Relaxed structures: Sn5SiGe6

One point defect at a time was put into Sn5SiGe6: Sn vacancy (site 1 of 2); Sn vacancy (site 2 of 2); Ge vacancy (site 1 of 3). The perfect cell has 36 atoms. Its lattice was held, and the atoms relaxed.

A neutral Sn vacancy (site 1 of 2) in Sn5SiGe6 (P31m), 36-atom cell, relaxed in r2SCAN:
35
Lattice="6.3669 3.6759 -7.0046 0 -7.3518 -7.0046 -6.3669 3.6759 -7.0046" pbc="T T T"
Sn 2.118 -1.202 -18.469
Sn 0.018 2.435 -18.469
Si -2.202 -1.271 -18.349
Sn 4.355 -2.476 -14.884
Sn -0.144 -2.404 -14.886
Sn -2.154 1.077 -14.886
Sn 2.161 1.248 -14.862
Sn 0.033 5.01 -14.884
Ge 2.122 -1.246 -14.026
Ge -0.018 2.461 -14.026
Ge -2.438 -1.407 -13.845
Sn 0.078 -4.954 -11.371
Si -2.148 -1.24 -11.396
Sn 2.116 -1.247 -11.381
Sn -4.251 2.545 -11.371
Sn -0.022 2.456 -11.381
Si 4.252 2.455 -11.38
Ge 4.259 -2.641 -10.561
Ge -0.164 -2.395 -10.556
Ge -2.156 1.055 -10.556
Ge 2.266 1.309 -10.573
Ge -0.157 5.009 -10.561
Ge -4.108 -2.372 -10.504
Sn -0.023 -2.541 -7.879
Sn -2.212 1.25 -7.879
Sn 2.183 1.26 -7.923
Ge 0.405 -5.126 -7.13
Ge -4.237 2.914 -7.13
Ge 2.113 -1.221 -7.045
Ge 0 2.44 -7.045
Ge -2.112 -1.22 -6.802
Ge 4.244 2.45 -6.792
Ge -0.13 -2.374 -3.559
Ge -2.121 1.074 -3.559
Ge 2.269 1.31 -3.195

A neutral Sn vacancy (site 1 of 2) in Sn5SiGe6 (P31m), 36-atom cell, relaxed in PBEsol:
35
Lattice="6.3581 3.6708 -6.9771 0 -7.3417 -6.9771 -6.3581 3.6708 -6.9771" pbc="T T T"
Sn 2.11 -1.192 -18.436
Sn 0.023 2.423 -18.436
Si -2.226 -1.285 -18.26
Sn 4.382 -2.458 -14.82
Sn -0.164 -2.391 -14.827
Sn -2.153 1.053 -14.827
Sn 2.157 1.246 -14.788
Sn 0.062 5.024 -14.82
Ge 2.122 -1.257 -13.967
Ge -0.027 2.466 -13.967
Ge -2.539 -1.466 -13.821
Si -2.165 -1.25 -11.367
Sn 0.097 -4.967 -11.311
Sn 2.108 -1.256 -11.326
Sn -0.033 2.454 -11.326
Si 4.25 2.454 -11.33
Sn -4.253 2.567 -11.311
Ge 4.26 -2.642 -10.526
Ge -4.113 -2.375 -10.453
Ge -0.178 -2.401 -10.52
Ge -2.169 1.046 -10.52
Ge 2.26 1.305 -10.542
Ge -0.158 5.011 -10.526
Sn 2.188 1.263 -7.903
Sn -0.017 -2.569 -7.847
Sn -2.234 1.27 -7.847
Ge 0.549 -5.194 -7.15
Ge -4.224 3.073 -7.15
Ge 2.112 -1.22 -7.009
Ge -0.001 2.439 -7.009
Ge -2.096 -1.21 -6.775
Ge 4.248 2.453 -6.751
Ge -0.127 -2.384 -3.548
Ge -2.128 1.082 -3.548
Ge 2.263 1.307 -3.06

A neutral Sn vacancy (site 2 of 2) in Sn5SiGe6 (P31m), 36-atom cell, relaxed in r2SCAN:
{"group": "R3", "cell": {"a": 12.734, "c": 21.014}, "sites": [["Ge", "3a", 0, 0, 0.4514], ["Ge", "3a", 0, 0, 0.7811], ["Ge", "3a", 0, 0, 0.9949], ["Ge", "9b", 0.0013, 0.6739, 0.1054], ["Ge", "9b", 0.0022, 0.329, 0.117], ["Ge", "9b", 0.0971, 0.881, 0.9515], ["Ge", "9b", 0.1011, 0.8734, 0.2821], ["Ge", "9b", 0.1026, 0.5629, 0.2835], ["Si", "9b", 0.0006, 0.6704, 0.9888], ["Sn", "3a", 0, 0, 0.326], ["Sn", "3a", 0, 0, 0.655], ["Sn", "9b", 0.001, 0.3322, 0.9897], ["Sn", "9b", 0.0939, 0.8991, 0.1542], ["Sn", "9b", 0.1076, 0.8826, 0.4906], ["Sn", "9b", 0.1085, 0.8851, 0.8224]]}

A neutral Sn vacancy (site 2 of 2) in Sn5SiGe6 (P31m), 36-atom cell, relaxed in PBEsol:
{"group": "R3", "cell": {"a": 12.716, "c": 20.931}, "sites": [["Ge", "3a", 0, 0, 0.0043], ["Ge", "3a", 0, 0, 0.4512], ["Ge", "3a", 0, 0, 0.7807], ["Ge", "9b", 0.0024, 0.6759, 0.105], ["Ge", "9b", 0.0034, 0.3277, 0.1165], ["Ge", "9b", 0.095, 0.8826, 0.9529], ["Ge", "9b", 0.1013, 0.874, 0.2801], ["Ge", "9b", 0.1016, 0.5624, 0.2839], ["Si", "9b", 0.0017, 0.6643, 0.655], ["Sn", "3a", 0, 0, 0.3253], ["Sn", "3a", 0, 0, 0.6549], ["Sn", "9b", 0.0002, 0.3362, 0.6558], ["Sn", "9b", 0.0875, 0.905, 0.1518], ["Sn", "9b", 0.1068, 0.5583, 0.1575], ["Sn", "9b", 0.1086, 0.8844, 0.824]]}

A neutral Ge vacancy (site 1 of 3) in Sn5SiGe6 (P31m), 36-atom cell, relaxed in r2SCAN:
35
Lattice="6.3669 3.6759 -7.0046 0 -7.3518 -7.0046 -6.3669 3.6759 -7.0046" pbc="T T T"
Sn 2.14 -1.203 -18.461
Sn 0.028 2.455 -18.461
Si -2.032 -1.173 -18.354
Sn -4.199 -2.424 -15.331
Sn 4.229 -2.502 -14.888
Sn -0.051 -2.429 -14.851
Sn -2.129 1.17 -14.851
Sn 2.167 1.251 -14.896
Sn -0.052 4.914 -14.888
Ge 2.117 -1.218 -14.023
Ge 0.004 2.442 -14.023
Ge -2.217 -1.28 -13.878
Si -2.156 -1.245 -11.427
Sn 2.098 -1.233 -11.371
Sn -0.019 2.433 -11.371
Sn 0.162 -5.045 -11.253
Si 4.219 2.436 -11.35
Sn -4.288 2.663 -11.253
Ge -4.106 -2.371 -10.559
Ge 4.236 -2.603 -10.524
Ge -0.161 -2.415 -10.549
Ge -2.172 1.069 -10.549
Ge 2.25 1.299 -10.517
Ge -0.136 4.97 -10.524
Sn -0.051 -2.414 -7.867
Sn -2.116 1.163 -7.867
Sn 2.166 1.251 -7.851
Ge 0.067 -4.946 -7.118
Ge -4.25 2.531 -7.118
Ge 2.118 -1.218 -6.933
Ge 0.004 2.443 -6.933
Ge -2.136 -1.233 -6.78
Ge 4.258 2.459 -6.749
Ge -0.15 -2.352 -3.549
Ge -2.112 1.046 -3.549

A neutral Ge vacancy (site 1 of 3) in Sn5SiGe6 (P31m), 36-atom cell, relaxed in PBEsol:
35
Lattice="6.3581 3.6708 -6.9771 0 -7.3417 -6.9771 -6.3581 3.6708 -6.9771" pbc="T T T"
Sn 2.133 -1.194 -18.415
Sn 0.033 2.444 -18.415
Si -2.126 -1.227 -18.191
Sn -4.146 -2.394 -15.458
Sn 4.233 -2.513 -14.813
Sn -0.034 -2.43 -14.787
Sn -2.122 1.185 -14.787
Sn 2.165 1.25 -14.842
Sn -0.06 4.922 -14.813
Ge 2.127 -1.211 -13.958
Ge 0.014 2.448 -13.958
Ge -2.22 -1.281 -13.855
Si -2.159 -1.246 -11.401
Sn 2.095 -1.232 -11.312
Sn -0.019 2.431 -11.312
Si 4.207 2.429 -11.297
Sn 0.178 -5.052 -11.171
Sn -4.286 2.681 -11.171
Ge 4.235 -2.601 -10.484
Ge -4.102 -2.368 -10.524
Ge -0.166 -2.41 -10.513
Ge -2.17 1.062 -10.513
Ge 2.242 1.294 -10.461
Ge -0.135 4.968 -10.484
Sn -0.05 -2.413 -7.835
Sn -2.115 1.163 -7.835
Sn 2.166 1.25 -7.802
Ge 0.115 -4.962 -7.139
Ge -4.24 2.581 -7.139
Ge 2.112 -1.217 -6.881
Ge 0.002 2.437 -6.881
Ge -2.136 -1.233 -6.75
Ge 4.239 2.447 -6.666
Ge -0.157 -2.357 -3.531
Ge -2.12 1.042 -3.531
